Crystal record: In2GaAl3P2N4 (P1)

In2GaAl3P2N4 was modelled from In2GaAl3N6 (P31m; itself made from InN by substitution) by replacing 33.3% of the N by P in an ordered pattern.

The geometry is from PBE (VASP, 520 eV cutoff). Single-point runs followed with the hybrid HSE06@PBE (GPAW). Values from the machine-learned potential SevenNet-0 follow a separate relaxation.

Computing times, on virtual CPUs of a shared server
Method | k-points | One run
PBE (VASP) | 5×5×5 | not given
HSE06@PBE (GPAW) | 3×3×3 | 3 min on 4 CPUs
SevenNet-0 | n/a | under 1 s on 1 CPU
One run is the wall time to compute the 12-atom cell from scratch, at fixed geometry with those k-points, plus any analysis of its bands, orbitals and charges, which differs between methods.

The HSE06@PBE k-mesh misses a band edge, which was reached by a step of 0.28 eV along the PBE bands. The formation energy's elemental references include orthorhombic P.

The crystal is triclinic (P1). Its primitive cell in extended XYZ format, in Å:
12
Lattice="6.1528 -0.0306 0.0399 -3.103 5.2371 -0.0423 0.0375 -0.0243 5.6633" pbc="T T T"
P 3.086 1.765 0.594
P -1.187 5.144 3.536
N 0.016 3.408 0.465
N -0.826 1.613 3.625
N 2.951 5.201 0.664
N 2.045 3.688 3.636
Al -1.257 4.922 0.217
Al -0.692 1.671 5.528
Al 1.904 3.724 5.535
Ga 5.939 -0.024 2.745
In 3.259 1.954 3.121
In 0.172 3.272 2.671

Method | Band gap (eV) | Formation energy (eV/atom) | Volume per atom (Å³) | Bulk modulus (GPa)
PBE | 1.38 | −0.504 | 15.16 | n/a
HSE06@PBE | 2.29 | n/a | n/a | n/a
SevenNet-0 | n/a | −0.456 | 15.27 | 99

In PBE the gap is indirect; the valence edge is mainly P p and N p.

At 0 K, SevenNet-0 finds no imaginary vibration at the zone centre. Its PBE energy of mixing from In2GaAl3N6 and In2GaAl3P6 in the P31m structure is +91 meV/atom.